Orthorhombic CoPd2Ni3As3 from first principles

CoPd2Ni3As3 was derived from CoNiAs (P-62m) by replacing 66.7% of the Co by Pd in an ordered pattern.

The DFT code relaxed the cell in r2SCAN, with the DFT code's soft PAW datasets, plane waves to 500 eV, Gaussian smearing of 0.1 eV. A copy was also relaxed with PBEsol and the machine-learned potential PET-OMat-S.

Computing times, on virtual CPUs of a shared AMD EPYC server
Method | k-points | One run
r2SCAN | 7×7×10 | 2.7 min on 1 CPU
PBEsol | 7×7×10 | 1.7 min on 1 CPU
PET-OMat-S | n/a | under 1 s on 1 CPU
One run is the wall time to compute the 9-atom cell from scratch, at fixed geometry with those k-points, plus any analysis of its bands, orbitals and charges, which differs between methods.

The properties listed below are for a state with no moment on Co or Ni. The density of states is a broadened average over interpolated bands, and can be 20% or more from the value at the Fermi level itself.

The crystal is orthorhombic (Amm2). Its primitive cell in POSCAR format:
CoPd2Ni3As3
1.0
6.319 0 0
-3.1595 5.2466 0
0 0 3.5644
Co Pd Ni As
1 2 3 3
Direct
0.387 0 0
0.5991 0.5986 0
0.0006 0.4014 0
0.7566 0 0.5
0.2598 0.2674 0.5
0.9924 0.7326 0.5
0.0203 0 0
0.3396 0.695 0.5
0.6446 0.305 0.5

Property | Method and value
Formation energy (eV/atom) | r2SCAN gives −0.242, PBEsol gives −0.306, PET-OMat-S gives −0.263
Volume per atom (Å³) | r2SCAN gives 13.13, PBEsol gives 12.88, PET-OMat-S gives 13.44
Bulk modulus (GPa) | PBEsol gives 187, PET-OMat-S gives 155
Density of states within 0.4 eV of E_F (states/eV per atom) | r2SCAN gives 0.48, PBEsol gives 0.51
Shear modulus (GPa) | PBEsol gives 39, PET-OMat-S gives 37
Debye temperature from elasticity (K) | PBEsol gives 288, PET-OMat-S gives 282

It has no band gap in r2SCAN, and the states at the Fermi level are mainly Ni d, Co d and As p.

At 0 K, r2SCAN finds no imaginary vibration at the zone centre. Its r2SCAN energy of mixing from CoNiAs and PdNiAs in the P-62m structure is −3 meV/atom.